Relaxed structures: BaSrTi2O6

In BaSrTi2O6, every Ba atom was replaced by Ca, Sn or Pb. Each began in the structure of BaSrTi2O6, and the atoms and the lattice relaxed within its symmetry.

PbSrTi2O6 (P4mm), held on the lattice of BaSrTi2O6, relaxed in PBEsol (VASP):
{"group": "P4mm", "cell": {"a": 3.933, "c": 7.953}, "sites": [["O", "1a", 0, 0, 0.2789], ["O", "1a", 0, 0, 0.7775], ["O", "2c", 0, 0.5, 0.0217], ["O", "2c", 0, 0.5, 0.5308], ["Pb", "1b", 0.5, 0.5, 0.3033], ["Sr", "1b", 0.5, 0.5, 0.8016], ["Ti", "1a", 0, 0, 0.0458], ["Ti", "1a", 0, 0, 0.5479]]}
